Relaxed structures from a DFT study of As on O's site in PbTiO3 (P4mm)

They can include metastable forms and reference structures, such as a clean host or a free molecule. Learned potentials proposed many of the starting structures, and made any amorphous part.

A periodic cell (AsO68Pb23Ti23, charge +5), relaxed in r2SCAN:
115
Lattice="-11.5269 3.8423 0 0 -11.5269 4.4826 -3.8423 7.6846 8.9651" pbc="T T T"
O -1.937 0.002 1.632
O -11.531 1.949 1.635
O -3.858 1.937 1.643
O -7.707 1.961 1.612
O -3.844 -1.92 1.705
O -9.607 0.024 1.674
O -5.777 0.015 1.67
O -9.608 3.915 1.654
Ti -9.602 -1.883 2.121
Ti -5.753 -1.888 2.122
Ti -1.912 -1.893 2.128
Ti -5.784 1.944 2.062
Ti -1.967 1.927 2.1
Ti -9.612 1.968 2.09
O -5.82 1.972 3.837
O -9.668 -5.761 3.909
O -1.866 -5.74 3.884
O -9.584 -1.895 3.89
O -5.784 -1.887 3.895
O -1.884 -1.871 3.898
O -9.574 1.945 3.86
O -1.946 1.922 3.861
O -5.733 -5.736 4.023
Pb -7.657 -7.886 4.401
Pb -11.676 -3.628 4.432
Pb -7.606 -3.618 4.402
Pb -3.739 -7.809 4.453
Pb -3.671 -3.677 4.492
Pb -7.684 -0.044 4.583
Pb -3.825 0.03 4.583
Pb -11.475 0.05 4.591
Pb -11.565 3.804 4.607
Pb -3.84 3.791 4.556
Pb -7.675 3.425 4.726
Ti -9.824 -5.758 5.755
O -5.755 -7.681 5.994
O -5.737 -3.817 6.025
O -1.922 -7.666 6.119
O -11.59 -5.759 6.087
O -7.708 -5.756 6.05
Ti -5.558 -5.746 6.064
O -7.673 -1.937 6.128
O -7.699 5.752 6.059
O -13.441 7.675 6.103
O -3.771 -5.745 6.151
O -9.596 -3.899 6.154
O -1.887 -3.821 6.197
O -11.496 -1.931 6.152
O -3.809 -1.91 6.187
O -9.619 -0.01 6.211
O -5.741 -0.004 6.196
O -11.52 1.95 6.196
O -3.822 1.924 6.185
O -13.415 3.847 6.165
O -9.564 3.82 6.19
O -5.801 3.794 6.156
O -11.463 5.77 6.151
O -7.678 1.845 6.252
Ti -1.846 -5.752 6.63
Ti -9.581 -1.955 6.611
Ti -5.739 -1.921 6.596
Ti -5.833 5.737 6.576
Ti -13.403 5.761 6.613
Ti -1.912 -1.915 6.687
Ti -9.652 1.889 6.705
Ti -5.694 1.88 6.696
Ti -9.569 5.749 6.67
As -7.806 -5.776 7.811
O -6.062 -5.778 8.019
O -5.804 5.767 8.341
O -13.49 9.611 8.309
O -13.389 -1.957 8.388
O -5.803 -1.962 8.366
O -9.56 -1.945 8.381
O -9.565 5.75 8.428
O -13.426 5.772 8.37
O -13.437 1.919 8.454
O -9.636 1.898 8.457
O -5.732 1.901 8.452
Pb -4.04 7.508 8.894
Pb -3.854 -3.84 9.035
Pb -11.557 7.651 9.044
Pb -7.726 7.666 9.046
Pb -11.566 -3.817 9.059
Pb -11.513 0.006 9.072
Pb -3.824 0.033 9.052
Pb -7.69 0.107 9.086
Pb -3.818 3.831 9.053
Pb -11.504 3.858 9.081
Pb -7.691 3.86 9.093
Pb -7.669 -3.44 9.192
O -3.907 -5.775 10.585
O -9.554 -3.837 10.643
O -5.797 -3.827 10.624
O -11.542 -1.938 10.641
O -3.826 -1.942 10.616
O -13.47 0.005 10.613
O -7.686 -1.839 10.69
O -9.636 0.023 10.73
O -5.734 0.015 10.673
O -11.534 1.919 10.729
O -7.706 1.923 10.703
O -3.83 1.932 10.651
O -13.457 3.832 10.66
O -9.616 3.83 10.712
O -5.765 3.865 10.663
O -11.526 5.759 10.658
Ti -13.503 -1.928 11.03
Ti -13.433 1.933 11.016
Ti -9.666 -1.909 11.109
Ti -5.695 -1.882 11.097
Ti -5.748 1.961 11.079
Ti -9.595 1.94 11.171
O -9.664 -1.928 12.87
O -5.742 -1.894 12.852

A periodic cell (AsO68Pb23Ti23, charge +4, atomic moments summing to 0.8 μB), relaxed in r2SCAN:
115
Lattice="-11.5269 3.8423 0 0 -11.5269 4.4826 -3.8423 7.6846 8.9651" pbc="T T T"
O -9.646 3.732 1.515
O -1.955 -0.038 1.622
O -11.558 1.884 1.618
O -7.698 1.907 1.648
O -3.842 -1.936 1.719
O -9.607 -0.039 1.683
O -5.76 -0.004 1.711
O -3.887 1.938 1.677
Ti -5.752 -1.927 2.148
Ti -9.633 1.84 2.087
Ti -5.8 1.911 2.146
Ti -1.994 1.898 2.08
Ti -9.594 -1.948 2.169
Ti -1.93 -1.941 2.165
O -9.63 1.911 3.845
O -1.935 1.881 3.84
O -1.877 -5.778 3.938
O -9.536 -5.714 3.86
O -5.81 -5.748 3.936
O -9.592 -1.979 3.934
O -5.784 -1.968 3.924
O -1.872 -1.904 3.927
O -5.821 1.925 3.906
O -1.909 -9.524 3.977
Pb -7.527 -7.891 4.437
Pb -7.531 -3.72 4.464
Pb -11.703 -3.64 4.487
Pb -3.855 -7.668 4.597
Pb -3.8 -3.833 4.624
Pb -11.512 0.049 4.609
Pb -7.681 -0.002 4.578
Pb -3.824 -0.012 4.588
Pb -7.652 3.712 4.585
Pb -11.558 3.805 4.59
Pb -3.823 3.795 4.552
Ti -9.912 -6.068 5.65
O -11.621 -5.81 6.044
O -7.685 1.92 6.143
O -5.783 3.808 6.122
O -7.682 5.796 6.116
O -13.433 7.66 6.107
O -5.81 -7.66 6.167
O -1.925 -7.674 6.172
O -3.821 -5.756 6.233
O -5.772 -3.855 6.173
O -1.88 -3.844 6.227
O -11.486 -1.959 6.207
O -7.688 -1.947 6.17
O -3.826 -1.929 6.202
O -9.599 0.021 6.217
O -5.773 -0.016 6.174
O -3.834 1.909 6.171
O -11.511 1.952 6.177
O -13.42 3.833 6.152
O -9.573 3.878 6.166
O -11.479 5.781 6.157
O -7.776 -5.726 6.36
O -9.559 -3.951 6.367
Ti -5.797 5.687 6.536
Ti -5.758 -1.923 6.622
Ti -5.745 1.884 6.62
Ti -9.597 1.965 6.645
Ti -13.427 5.743 6.606
Ti -5.689 -5.761 6.662
Ti -1.885 -5.77 6.671
Ti -1.913 -1.927 6.672
Ti -9.577 -1.839 6.661
Ti -9.584 5.782 6.676
As -8.889 -5.069 7.6
O -5.781 5.695 8.319
O -13.454 9.547 8.334
O -5.734 -5.734 8.418
O -13.408 -1.958 8.43
O -9.538 -1.877 8.417
O -5.773 -1.927 8.393
O -13.434 1.934 8.438
O -9.574 1.942 8.399
O -5.767 1.91 8.381
O -13.438 5.759 8.36
O -9.575 5.774 8.436
Pb -4.136 7.351 8.824
Pb -3.842 3.747 9.045
Pb -11.599 -3.808 9.091
Pb -3.802 -3.849 9.067
Pb -11.478 0.011 9.056
Pb -3.836 0.023 9.055
Pb -7.678 0.075 9.092
Pb -7.685 3.838 9.092
Pb -11.497 3.858 9.06
Pb -11.544 7.622 9.059
Pb -7.758 7.663 9.077
Pb -7.418 -3.57 9.311
O -3.85 -5.776 10.646
O -9.539 -3.836 10.641
O -11.518 -1.947 10.63
O -13.432 0.003 10.648
O -11.512 1.925 10.632
O -13.431 3.84 10.625
O -7.638 -1.853 10.749
O -3.807 -1.899 10.676
O -9.618 -0.001 10.684
O -5.723 0.026 10.699
O -7.676 1.911 10.704
O -3.833 1.909 10.675
O -9.61 3.836 10.686
O -5.769 3.832 10.682
O -11.521 5.752 10.682
O -5.696 -3.807 10.753
Ti -13.415 1.929 10.999
Ti -13.462 -1.937 11.061
Ti -9.617 -1.925 11.084
Ti -9.595 1.93 11.136
Ti -5.756 1.95 11.125
Ti -5.684 -1.83 11.197
O -9.661 -1.907 12.858

A periodic cell (AsO35Pb12Ti12, charge +5), relaxed in HSE06:
60
Lattice="7.6846 -3.8423 4.4826 3.8423 7.6846 -4.4826 -3.8423 7.6846 4.4826" pbc="T T T"
O 3.83 5.736 -2.787
Ti 5.731 5.837 -2.365
O 1.95 5.806 -0.582
O 5.763 5.784 -0.632
O 1.921 9.536 -0.56
O 1.84 1.957 -0.488
Pb 7.736 3.912 0.019
Pb 3.874 4.061 -0.038
Pb -0.014 7.707 0.194
Pb 3.734 7.675 0.205
Pb 0.041 11.47 0.174
Pb 3.769 11.487 0.198
Pb 7.571 7.356 0.381
Ti 1.654 1.933 1.334
O 5.704 -0.008 1.553
O 3.766 1.928 1.603
Ti 5.922 1.923 1.635
O -0.124 1.96 1.589
O 5.723 3.834 1.581
O 1.857 0.074 1.697
O 7.695 1.889 1.718
O 1.848 3.788 1.666
O 9.585 3.823 1.682
O 3.785 5.725 1.7
O -0.116 5.758 1.688
O 1.879 7.679 1.743
O 1.907 11.476 1.749
O 7.621 5.677 1.78
O 5.731 7.627 1.813
O -0.03 9.568 1.83
O 3.831 9.571 1.799
Ti 1.842 5.683 2.124
Ti 9.637 1.926 2.172
Ti 5.648 5.68 2.23
Ti 9.559 5.705 2.207
Ti 1.94 9.595 2.262
Ti 5.746 9.57 2.256
As 3.677 1.908 3.341
O 5.408 1.895 3.555
O 5.582 -1.816 3.886
O -1.989 5.716 3.94
O 1.851 5.703 3.853
O 5.637 5.662 3.967
O 1.949 9.601 4.044
O 5.773 9.587 3.981
Pb 0.052 7.472 4.414
Pb 7.381 0.154 4.513
Pb 3.949 7.602 4.53
Pb 7.506 11.346 4.498
Pb 3.791 4.138 4.888
O -0.06 5.766 6.103
O 5.645 -0.015 6.199
O 3.763 1.928 6.173
O 5.751 7.65 6.225
O 1.874 3.853 6.269
O 5.664 3.876 6.266
O 3.794 5.827 6.254
Ti 1.811 5.822 6.641
Ti 5.664 1.908 6.699
Ti 5.798 5.802 6.672

A periodic cell (AsO35Pb12Ti12, charge +4, net moment 1 μB), relaxed in HSE06:
60
Lattice="7.6846 -3.8423 4.4826 3.8423 7.6846 -4.4826 -3.8423 7.6846 4.4826" pbc="T T T"
O 3.831 5.746 -2.87
Ti 5.743 5.72 -2.431
O 5.729 5.74 -0.7
O 1.924 9.597 -0.667
O 2.008 5.782 -0.576
O 2.058 2.052 -0.539
Pb 3.993 3.991 0.004
Pb 7.632 3.85 0.11
Pb 0.04 7.708 0.128
Pb 3.818 7.669 0.115
Pb 0.028 11.477 0.061
Pb 3.785 11.536 0.124
Pb 7.67 7.601 0.163
Ti 1.604 1.649 1.216
O 1.891 -0.075 1.514
O -0.112 1.905 1.525
O 9.58 3.824 1.643
O 1.94 11.509 1.632
O 5.728 0.032 1.687
O 5.748 3.853 1.707
O 0.041 5.719 1.678
O 3.845 5.773 1.663
O 7.633 5.777 1.677
O 1.943 7.702 1.694
O 5.76 7.707 1.707
O 0.031 9.631 1.7
O 3.876 9.624 1.67
O 7.696 1.901 1.767
O 3.785 1.973 1.89
O 2.006 3.738 1.923
Ti 9.534 5.734 2.099
Ti 1.937 5.829 2.139
Ti 5.841 1.947 2.168
Ti 9.629 1.932 2.177
Ti 5.73 5.773 2.196
Ti 1.965 9.618 2.163
Ti 5.751 9.595 2.18
Ti -1.812 9.716 2.164
As 2.704 2.626 3.127
O 5.626 -1.873 3.875
O 5.828 1.927 3.901
O -1.873 5.652 3.868
O 5.745 5.758 3.932
O 1.938 5.852 3.865
O 1.931 9.635 3.887
O 5.741 9.608 3.918
Pb 7.404 11.259 4.388
Pb 7.47 0.173 4.454
Pb 0.174 7.522 4.467
Pb 3.854 7.728 4.636
Pb 4.055 4.075 4.947
O 5.725 0.004 6.098
O 0 5.748 6.084
O 3.844 1.977 6.223
O 1.969 3.86 6.203
O 5.796 7.694 6.206
O 5.833 3.887 6.277
O 3.888 5.83 6.294
Ti 5.773 1.884 6.636
Ti 1.867 5.782 6.642

A periodic cell (AsO35Pb12Ti12, charge +3), relaxed in HSE06:
60
Lattice="7.6846 -3.8423 4.4826 3.8423 7.6846 -4.4826 -3.8423 7.6846 4.4826" pbc="T T T"
O 3.81 5.734 -2.819
Ti 5.728 5.697 -2.388
O 5.728 5.739 -0.659
O 1.908 9.585 -0.652
O 2.09 2.078 -0.505
O 1.98 5.757 -0.539
Pb 7.604 3.827 0.148
Pb 3.944 3.952 0.084
Pb 3.8 7.665 0.136
Pb -0.005 11.455 0.102
Pb 7.675 7.621 0.181
Pb 0.027 7.706 0.185
Pb 3.778 11.534 0.164
Ti 1.585 1.608 1.254
O 1.869 -0.131 1.504
O -0.152 1.875 1.518
O 5.703 0.025 1.744
O 9.549 3.803 1.673
O 0.03 5.715 1.716
O 3.837 5.781 1.702
O 7.624 5.78 1.675
O 1.927 7.688 1.718
O 5.757 7.716 1.69
O 0.029 9.639 1.718
O 3.864 9.609 1.684
O 1.944 11.496 1.667
O 7.663 1.886 1.802
O 5.737 3.849 1.755
O 3.763 1.953 1.907
O 1.982 3.755 1.907
Ti 9.52 5.725 2.112
Ti 5.787 1.942 2.226
Ti 9.603 1.907 2.212
Ti 1.926 5.791 2.183
Ti 5.732 5.791 2.202
Ti 1.94 9.599 2.19
Ti 5.742 9.601 2.201
Ti -1.853 9.683 2.223
As 2.554 2.527 3.138
O 5.599 -1.89 3.925
O -1.87 5.631 3.906
O 1.929 5.832 3.908
O 5.794 5.824 3.927
O 1.916 9.618 3.915
O 5.707 9.579 3.939
O 5.808 1.934 3.957
Pb 7.382 11.234 4.427
Pb 7.478 0.162 4.513
Pb 0.157 7.512 4.523
Pb 3.84 7.724 4.702
Pb 4.049 4.072 4.895
O 5.714 0 6.125
O -0.007 5.732 6.12
O 5.784 7.692 6.223
O 3.841 1.973 6.281
O 1.952 3.855 6.263
O 5.857 3.89 6.376
O 3.879 5.848 6.407
Ti 5.755 1.898 6.677
Ti 1.876 5.766 6.695

A periodic cell (AsO35Pb12Ti12, charge +2, net moment 1 μB), relaxed in HSE06:
60
Lattice="7.6846 -3.8423 4.4826 3.8423 7.6846 -4.4826 -3.8423 7.6846 4.4826" pbc="T T T"
O 3.833 5.749 -2.881
Ti 5.756 5.78 -2.466
O 5.762 5.822 -0.736
O 2.153 1.998 -0.557
O 2.016 5.83 -0.631
O 2.002 9.557 -0.65
Pb 3.893 4.03 0.014
Pb 0.02 7.711 0.148
Pb 3.812 7.672 0.134
Pb 0.012 11.495 0.107
Pb 3.823 11.53 0.119
Pb 7.583 3.791 0.162
Pb 7.71 7.482 0.221
Ti 1.697 1.864 1.337
O 1.892 -0.013 1.407
O -0.091 1.9 1.458
O 1.891 3.872 1.457
O 9.593 3.819 1.635
O -0.003 5.778 1.644
O 1.946 11.522 1.641
O 5.675 0.045 1.74
O 5.673 3.818 1.74
O 3.852 5.784 1.66
O 1.928 7.684 1.666
O 0.023 9.629 1.66
O 3.888 9.595 1.681
O 7.638 1.911 1.793
O 7.638 5.695 1.779
O 5.795 7.67 1.783
Ti 9.598 1.933 2.126
Ti 1.912 5.714 2.077
Ti 9.573 5.723 2.121
Ti 1.953 9.602 2.135
O 3.652 1.931 2.186
Ti 5.718 5.769 2.246
Ti 5.765 9.58 2.246
Ti -1.856 9.653 2.167
Ti 5.715 1.943 2.268
As 2.446 1.966 3.585
O 1.91 5.709 3.814
O 5.621 -1.928 3.916
O -1.787 5.685 3.903
O 1.912 9.61 3.856
O 5.771 1.949 3.986
O 5.71 5.775 3.972
O 5.665 9.592 3.981
Pb 7.481 11.34 4.428
Pb 7.54 0.189 4.497
Pb 0.113 7.494 4.455
Pb 3.795 7.726 4.697
Pb 3.93 4.038 4.795
O 0.013 5.753 6.089
O 5.762 -0.019 6.181
O 5.778 7.692 6.198
O 1.949 3.848 6.278
O 5.796 3.892 6.288
O 3.85 5.832 6.338
O 3.86 1.945 6.432
Ti 5.743 1.907 6.663
Ti 1.88 5.757 6.687

A periodic cell (AsO35Pb12Ti12, charge +1, net moment 2 μB), relaxed in HSE06:
60
Lattice="7.6846 -3.8423 4.4826 3.8423 7.6846 -4.4826 -3.8423 7.6846 4.4826" pbc="T T T"
O 3.841 5.766 -2.858
Ti 5.75 5.824 -2.415
O 1.969 5.849 -0.668
O 5.753 5.889 -0.69
O 2.044 9.576 -0.663
O 1.944 1.949 -0.588
Pb 3.952 3.976 0.02
Pb 7.663 3.849 0.132
Pb 0.003 7.685 0.148
Pb 0.006 11.507 0.14
Pb 3.761 7.632 0.207
Pb 7.707 7.6 0.218
Pb 3.776 11.557 0.213
Ti 1.922 1.928 1.449
O 1.923 0.002 1.472
O -0.008 1.934 1.477
O 3.842 1.93 1.491
O 1.92 3.861 1.478
O 5.754 -0.008 1.65
O 9.612 3.849 1.623
O -0.013 5.752 1.649
O 7.668 1.921 1.689
O 5.75 3.867 1.658
O 3.846 5.75 1.694
O 7.683 5.757 1.738
O 1.901 7.664 1.723
O -0.002 9.595 1.694
O 1.911 11.528 1.717
O 3.817 9.587 1.845
O 5.76 7.65 1.886
Ti 5.713 1.936 2.074
Ti 9.592 1.938 2.088
Ti 1.908 5.703 2.112
Ti 9.652 5.747 2.1
Ti 5.762 5.761 2.235
Ti 1.935 9.603 2.203
Ti 5.747 9.583 2.255
O 5.661 1.93 3.801
O 1.903 5.633 3.834
O 5.684 -1.829 3.909
As 1.92 1.915 3.911
O -1.84 5.675 3.924
O 1.921 9.611 3.922
O 5.733 5.678 3.967
O 5.738 9.589 4.007
Pb 7.56 0.125 4.492
Pb 0.129 7.582 4.503
Pb 7.57 11.432 4.487
Pb 3.848 7.692 4.628
Pb 3.899 3.886 4.725
O 0.005 5.773 6.144
O 5.77 0.006 6.151
O 5.773 3.838 6.225
O 3.848 5.761 6.22
O 5.766 7.672 6.181
O 3.858 1.919 6.364
O 1.91 3.856 6.366
Ti 5.785 5.777 6.626
Ti 5.753 1.898 6.685
Ti 1.905 5.759 6.669

A periodic cell (AsO35Pb12Ti12, charge -1), relaxed in HSE06:
60
Lattice="7.6846 -3.8423 4.4826 3.8423 7.6846 -4.4826 -3.8423 7.6846 4.4826" pbc="T T T"
O 3.833 5.776 -2.838
Ti 5.769 5.799 -2.414
O 1.894 5.803 -0.685
O 5.758 5.916 -0.686
O 2.049 9.569 -0.665
O 1.94 1.956 -0.595
Pb 3.907 3.946 0.045
Pb 7.676 3.863 0.128
Pb 3.824 7.684 0.114
Pb 7.672 7.663 0.102
Pb 3.819 11.513 0.116
Pb 0.007 7.688 0.186
Pb 0.002 11.506 0.159
O 1.915 -0.018 1.444
O 1.9 3.884 1.441
O -0.033 1.918 1.454
O 3.856 1.937 1.458
O 5.752 -0.005 1.646
Ti 1.901 1.919 1.632
O 7.666 1.916 1.647
O 9.606 3.842 1.621
O 5.759 3.862 1.647
O -0.014 5.747 1.654
O 0.004 9.607 1.697
O 3.849 5.711 1.753
O 7.689 5.723 1.756
O 1.869 7.669 1.771
O 1.883 11.53 1.774
O 5.765 7.644 1.87
O 3.808 9.584 1.856
Ti 5.719 1.933 2.041
Ti 9.591 1.933 2.076
Ti 1.927 5.727 2.112
Ti 9.624 5.769 2.091
Ti 5.78 5.773 2.229
Ti 1.938 9.607 2.218
Ti 5.75 9.586 2.22
O 5.648 1.938 3.771
O 1.898 5.609 3.837
O 5.723 -1.886 3.913
O -1.883 5.716 3.939
O 1.927 9.611 3.94
As 1.922 1.92 3.96
O 5.8 5.73 3.956
O 5.742 9.579 3.975
Pb 7.597 0.098 4.516
Pb 0.084 7.603 4.524
Pb 7.601 11.46 4.484
Pb 3.851 3.832 4.615
Pb 3.856 7.673 4.63
O 5.802 0.005 6.213
O 0.008 5.809 6.197
O 3.847 5.797 6.248
O 5.77 7.678 6.154
O 5.807 3.838 6.264
O 3.871 1.921 6.355
O 1.912 3.863 6.361
Ti 5.763 5.753 6.639
Ti 5.745 1.904 6.697
Ti 1.914 5.745 6.673

A periodic cell (AsO35Pb12Ti12, net moment 1 μB), relaxed in HSE06:
60
Lattice="7.6846 -3.8423 4.4826 3.8423 7.6846 -4.4826 -3.8423 7.6846 4.4826" pbc="T T T"
O 3.842 5.771 -2.851
Ti 5.758 5.809 -2.429
O 1.896 5.789 -0.693
O 5.77 5.893 -0.704
O 2.046 9.581 -0.688
O 1.951 1.962 -0.588
Pb 3.924 3.967 0.032
Pb 7.663 3.856 0.11
Pb 3.801 7.673 0.118
Pb 0 11.489 0.134
Pb 7.699 7.639 0.194
Pb 0.007 7.683 0.173
Pb 3.794 11.537 0.198
O 1.93 -0.008 1.449
O -0.024 1.927 1.442
Ti 1.912 1.925 1.528
O 3.851 1.933 1.459
O 1.904 3.864 1.459
O 5.745 -0.01 1.634
O 7.664 1.908 1.648
O 9.605 3.845 1.612
O 5.766 3.864 1.647
O -0.014 5.733 1.642
O 7.687 5.758 1.701
O 0.008 9.613 1.692
O 1.922 11.524 1.713
O 3.846 5.709 1.753
O 1.867 7.66 1.772
O 3.811 9.573 1.846
O 5.761 7.648 1.855
Ti 5.717 1.934 2.044
Ti 9.584 1.922 2.069
Ti 1.925 5.716 2.119
Ti 9.641 5.755 2.071
Ti 5.768 5.769 2.222
Ti 1.934 9.591 2.209
Ti 5.75 9.587 2.231
O 5.655 1.933 3.773
O 1.893 5.61 3.841
O 5.669 -1.839 3.902
As 1.919 1.92 3.93
O -1.833 5.663 3.926
O 5.81 5.727 3.948
O 1.922 9.621 3.929
O 5.744 9.577 3.983
Pb 7.591 0.118 4.481
Pb 0.109 7.595 4.496
Pb 7.582 11.435 4.482
Pb 3.875 3.841 4.625
Pb 3.856 7.671 4.624
O 5.763 0.007 6.138
O 0.009 5.768 6.131
O 5.773 7.671 6.151
O 5.815 3.836 6.271
O 3.85 5.792 6.262
O 3.872 1.923 6.356
O 1.912 3.857 6.364
Ti 5.769 5.758 6.638
Ti 5.763 1.904 6.686
Ti 1.915 5.756 6.662

A periodic cell (AsO35Pb12Ti12, charge +5), relaxed in DD-RSH-CAM:
60
Lattice="7.6846 -3.8423 4.4826 3.8423 7.6846 -4.4826 -3.8423 7.6846 4.4826" pbc="T T T"
O 3.827 5.737 -2.79
Ti 5.729 5.841 -2.37
O 5.763 5.797 -0.65
O 1.952 5.815 -0.601
O 1.923 9.533 -0.583
O 1.837 1.958 -0.485
Pb 7.74 3.921 0.032
Pb 3.872 4.078 -0.035
Pb -0.009 7.713 0.216
Pb 3.726 7.681 0.222
Pb 0.044 11.467 0.196
Pb 3.767 11.481 0.223
Pb 7.57 7.372 0.397
Ti 1.653 1.932 1.327
O 5.708 -0.012 1.544
O 3.762 1.929 1.594
Ti 5.921 1.921 1.62
O -0.125 1.961 1.575
O 1.842 3.79 1.644
O 5.726 3.836 1.569
O 1.855 0.072 1.675
O 7.694 1.888 1.701
O 9.584 3.824 1.678
O 3.785 5.723 1.694
O -0.117 5.76 1.696
O 1.88 7.682 1.747
O 7.623 5.687 1.768
O 5.733 7.628 1.813
O -0.031 9.568 1.842
O 3.825 9.571 1.822
O 1.907 11.471 1.756
Ti 1.842 5.678 2.122
Ti 9.629 1.927 2.165
Ti 5.651 5.678 2.223
Ti 9.564 5.705 2.196
Ti -1.889 9.642 2.207
Ti 1.937 9.594 2.279
Ti 5.746 9.569 2.261
As 3.682 1.911 3.321
O 5.399 1.896 3.516
O 1.849 5.693 3.838
O 5.572 -1.804 3.873
O -1.985 5.706 3.939
O 5.628 5.651 3.946
O 5.779 9.586 3.974
O 1.946 9.598 4.05
Pb 0.058 7.455 4.422
Pb 7.378 0.158 4.532
Pb 3.962 7.593 4.548
Pb 7.501 11.336 4.511
Pb 3.798 4.124 4.913
O -0.059 5.766 6.105
O 5.646 -0.011 6.197
O 3.768 1.93 6.195
O 5.752 7.643 6.233
O 1.877 3.853 6.273
O 5.668 3.879 6.278
O 3.799 5.819 6.256
Ti 1.812 5.824 6.643
Ti 5.666 1.907 6.709

A periodic cell (AsO35Pb12Ti12, charge +4, net moment 1 μB), relaxed in DD-RSH-CAM:
60
Lattice="7.6846 -3.8423 4.4826 3.8423 7.6846 -4.4826 -3.8423 7.6846 4.4826" pbc="T T T"
O 3.826 5.74 -2.873
Ti 5.741 5.722 -2.441
O 5.722 5.734 -0.721
O 1.919 9.597 -0.682
O 2.011 5.794 -0.589
O 2.045 2.036 -0.534
Pb 4.001 4.001 0.003
Pb 7.632 3.853 0.12
Pb 0.036 7.714 0.141
Pb 3.817 7.671 0.131
Pb 0.026 11.469 0.081
Pb 3.785 11.532 0.142
Pb 7.667 7.603 0.182
Ti 1.59 1.635 1.216
O 1.889 -0.085 1.514
O -0.121 1.902 1.53
O 9.576 3.82 1.642
O 1.94 11.507 1.626
O 5.734 0.029 1.685
O 5.756 3.855 1.703
O 0.037 5.728 1.679
O 3.848 5.78 1.66
O 7.635 5.781 1.673
O 1.945 7.706 1.688
O 5.763 7.709 1.719
O 0.024 9.629 1.714
O 3.878 9.624 1.681
O 7.699 1.9 1.76
O 3.803 1.992 1.88
O 2.023 3.753 1.901
Ti 9.536 5.733 2.094
Ti 1.937 5.837 2.128
Ti 5.849 1.946 2.16
Ti 9.626 1.929 2.177
Ti 5.733 5.772 2.194
Ti 1.964 9.619 2.164
Ti 5.751 9.595 2.183
Ti -1.817 9.711 2.18
As 2.721 2.651 3.092
O 1.929 5.861 3.842
O 5.623 -1.863 3.868
O 5.842 1.918 3.882
O -1.869 5.646 3.863
O 5.738 5.746 3.916
O 1.938 9.637 3.874
O 5.75 9.611 3.911
Pb 7.392 11.248 4.405
Pb 7.46 0.18 4.471
Pb 0.183 7.515 4.481
Pb 3.862 7.723 4.65
Pb 4.044 4.061 4.97
O 5.725 0.009 6.099
O 0.004 5.745 6.083
O 3.845 1.98 6.229
O 1.972 3.861 6.212
O 5.791 7.686 6.221
O 5.823 3.886 6.273
O 3.888 5.821 6.286
Ti 5.773 1.883 6.643
Ti 1.866 5.783 6.647

A periodic cell (AsO35Pb12Ti12, charge +3), relaxed in DD-RSH-CAM:
60
Lattice="7.6846 -3.8423 4.4826 3.8423 7.6846 -4.4826 -3.8423 7.6846 4.4826" pbc="T T T"
O 3.804 5.728 -2.821
Ti 5.726 5.698 -2.395
O 5.722 5.733 -0.678
O 1.902 9.585 -0.669
O 1.983 5.769 -0.552
O 2.075 2.063 -0.501
Pb 3.947 3.959 0.086
Pb -0.01 11.445 0.12
Pb 7.603 3.829 0.157
Pb 7.673 7.626 0.198
Pb 0.022 7.712 0.2
Pb 3.8 7.668 0.153
Pb 3.78 11.532 0.181
Ti 1.568 1.591 1.248
O 1.867 -0.14 1.508
O -0.161 1.873 1.522
O 5.709 0.022 1.742
O 9.545 3.799 1.671
O 0.027 5.723 1.716
O 3.84 5.785 1.698
O 7.624 5.784 1.668
O 1.929 7.692 1.713
O 5.759 7.718 1.7
O 0.024 9.637 1.731
O 3.866 9.61 1.695
O 1.945 11.494 1.662
O 7.665 1.884 1.795
O 5.743 3.851 1.75
O 3.781 1.969 1.89
O 1.995 3.77 1.887
Ti 9.52 5.724 2.106
Ti 5.795 1.94 2.218
Ti 9.601 1.905 2.212
Ti 1.926 5.8 2.173
Ti 5.735 5.792 2.199
Ti 1.942 9.602 2.19
Ti 5.743 9.6 2.204
Ti -1.857 9.679 2.238
As 2.571 2.547 3.095
O 5.596 -1.881 3.919
O 5.817 1.925 3.938
O -1.864 5.627 3.902
O 1.92 5.84 3.886
O 5.796 5.819 3.911
O 1.924 9.62 3.902
O 5.716 9.581 3.931
Pb 7.367 11.22 4.443
Pb 7.468 0.171 4.529
Pb 0.165 7.502 4.538
Pb 3.847 7.72 4.719
Pb 4.042 4.065 4.916
O 5.713 0.006 6.126
O -0.003 5.729 6.121
O 5.78 7.685 6.238
O 3.843 1.974 6.289
O 1.953 3.855 6.275
O 5.851 3.891 6.376
O 3.879 5.843 6.406
Ti 5.755 1.898 6.685
Ti 1.876 5.765 6.702

A periodic cell (AsO35Pb12Ti12, charge +2, net moment 1 μB), relaxed in DD-RSH-CAM:
60
Lattice="7.6846 -3.8423 4.4826 3.8423 7.6846 -4.4826 -3.8423 7.6846 4.4826" pbc="T T T"
O 3.826 5.742 -2.882
Ti 5.749 5.778 -2.471
O 5.747 5.814 -0.756
O 1.994 9.555 -0.663
O 2.018 5.826 -0.639
O 2.113 1.993 -0.544
Pb 3.878 4.028 0.042
Pb 0.005 11.485 0.129
Pb 3.825 11.533 0.142
Pb 7.588 3.787 0.17
Pb 7.714 7.488 0.235
Pb 0.013 7.72 0.169
Pb 3.808 7.676 0.152
Ti 1.676 1.86 1.327
O 1.879 -0.018 1.415
O -0.102 1.898 1.47
O 1.877 3.881 1.455
O 9.59 3.815 1.64
O -0.014 5.785 1.643
O 1.945 11.517 1.634
O 5.691 0.04 1.745
O 5.692 3.819 1.741
O 3.852 5.776 1.657
O 1.928 7.688 1.656
O 0.014 9.629 1.689
O 3.892 9.595 1.689
O 7.647 1.909 1.78
O 7.64 5.704 1.769
O 5.794 7.672 1.777
O 3.674 1.936 2.14
Ti 9.601 1.931 2.13
Ti 1.902 5.721 2.067
Ti 9.571 5.721 2.117
Ti 1.957 9.603 2.141
Ti 5.723 5.771 2.233
Ti 5.771 9.58 2.242
Ti -1.864 9.651 2.185
Ti 5.732 1.942 2.255
As 2.506 1.979 3.553
O 1.889 5.717 3.789
O 1.938 9.608 3.845
O 5.622 -1.928 3.91
O -1.788 5.693 3.9
O 5.713 5.776 3.945
O 5.787 1.945 3.962
O 5.684 9.591 3.967
Pb 7.477 11.33 4.442
Pb 7.534 0.197 4.511
Pb 0.107 7.492 4.484
Pb 3.804 7.723 4.707
Pb 3.935 4.039 4.807
O 0.015 5.758 6.094
O 5.759 -0.014 6.186
O 5.775 7.683 6.211
O 1.95 3.851 6.277
O 5.791 3.897 6.29
O 3.852 5.825 6.33
O 3.862 1.945 6.423
Ti 5.739 1.908 6.672
Ti 1.882 5.756 6.693
